Relaxed structures: Hf2ZrSe4Te2

In Hf2ZrSe4Te2, every Hf atom was replaced by Ti, Nb or Sn. Each began in the structure of Hf2ZrSe4Te2, and the atoms and the lattice relaxed within its symmetry.

Hf2ZrSe4Te2 (P-3m1), relaxed in vdW-DF2 (VASP):
{"group": "P-3m1", "cell": {"a": 3.982, "c": 20.024}, "sites": [["Hf", "2c", 0, 0, 0.3153], ["Se", "2d", "1/3", "2/3", 0.0781], ["Se", "2d", "1/3", "2/3", 0.7587], ["Te", "2d", "1/3", "2/3", 0.4088], ["Zr", "1a", 0, 0, 0]]}

Ti2ZrSe4Te2 (P-3m1), relaxed in rev-vdW-DF2 (VASP):
{"group": "P-3m1", "cell": {"a": 3.683, "c": 18.916}, "sites": [["Se", "2d", "1/3", "2/3", 0.0864], ["Se", "2d", "1/3", "2/3", 0.759], ["Te", "2d", "1/3", "2/3", 0.4113], ["Ti", "2c", 0, 0, 0.3148], ["Zr", "1a", 0, 0, 0]]}

Ti2ZrSe4Te2 (P-3m1), relaxed in vdW-DF2 (VASP):
{"group": "P-3m1", "cell": {"a": 3.854, "c": 19.919}, "sites": [["Se", "2d", "1/3", "2/3", 0.0813], ["Se", "2d", "1/3", "2/3", 0.7556], ["Te", "2d", "1/3", "2/3", 0.4058], ["Ti", "2c", 0, 0, 0.3131], ["Zr", "1a", 0, 0, 0]]}

Nb2ZrSe4Te2 (P-3m1), relaxed in rev-vdW-DF2 (VASP):
{"group": "P-3m1", "cell": {"a": 3.63, "c": 19.259}, "sites": [["Nb", "2c", 0, 0, 0.3157], ["Se", "2d", "1/3", "2/3", 0.0862], ["Se", "2d", "1/3", "2/3", 0.7658], ["Te", "2d", "1/3", "2/3", 0.4137], ["Zr", "1a", 0, 0, 0]]}

Nb2ZrSe4Te2 (P-3m1), relaxed in vdW-DF2 (VASP):
{"group": "P-3m1", "cell": {"a": 3.817, "c": 20.257}, "sites": [["Nb", "2c", 0, 0, 0.3148], ["Se", "2d", "1/3", "2/3", 0.0807], ["Se", "2d", "1/3", "2/3", 0.7615], ["Te", "2d", "1/3", "2/3", 0.4085], ["Zr", "1a", 0, 0, 0]]}

Sn2ZrSe4Te2 (P-3m1), relaxed in rev-vdW-DF2 (VASP):
{"group": "P-3m1", "cell": {"a": 3.89, "c": 19.034}, "sites": [["Se", "2d", "1/3", "2/3", 0.081], ["Se", "2d", "1/3", "2/3", 0.7657], ["Sn", "2c", 0, 0, 0.318], ["Te", "2d", "1/3", "2/3", 0.4195], ["Zr", "1a", 0, 0, 0]]}

Sn2ZrSe4Te2 (P-3m1), relaxed in vdW-DF2 (VASP):
{"group": "P-3m1", "cell": {"a": 4.07, "c": 20.146}, "sites": [["Se", "2d", "1/3", "2/3", 0.0756], ["Se", "2d", "1/3", "2/3", 0.7663], ["Sn", "2c", 0, 0, 0.3142], ["Te", "2d", "1/3", "2/3", 0.4118], ["Zr", "1a", 0, 0, 0]]}

Ti2ZrSe4Te2 (P-3m1), held on the lattice of Hf2ZrSe4Te2, relaxed in r2SCAN+D3(BJ) (VASP):
{"group": "P-3m1", "cell": {"a": 3.829, "c": 19.193}, "sites": [["Se", "2d", "1/3", "2/3", 0.081], ["Se", "2d", "1/3", "2/3", 0.7534], ["Te", "2d", "1/3", "2/3", 0.4068], ["Ti", "2c", 0, 0, 0.3149], ["Zr", "1a", 0, 0, 0]]}

Ti2ZrSe4Te2 (P-3m1), held on the lattice of Hf2ZrSe4Te2, relaxed in rev-vdW-DF2 (VASP):
{"group": "P-3m1", "cell": {"a": 3.806, "c": 19.127}, "sites": [["Se", "2d", "1/3", "2/3", 0.0828], ["Se", "2d", "1/3", "2/3", 0.7548], ["Te", "2d", "1/3", "2/3", 0.4086], ["Ti", "2c", 0, 0, 0.3148], ["Zr", "1a", 0, 0, 0]]}

Ti2ZrSe4Te2 (P-3m1), held on the lattice of Hf2ZrSe4Te2, relaxed in vdW-DF2 (VASP):
{"group": "P-3m1", "cell": {"a": 3.982, "c": 20.026}, "sites": [["Se", "2d", "1/3", "2/3", 0.0783], ["Se", "2d", "1/3", "2/3", 0.7524], ["Te", "2d", "1/3", "2/3", 0.4033], ["Ti", "2c", 0, 0, 0.3127], ["Zr", "1a", 0, 0, 0]]}
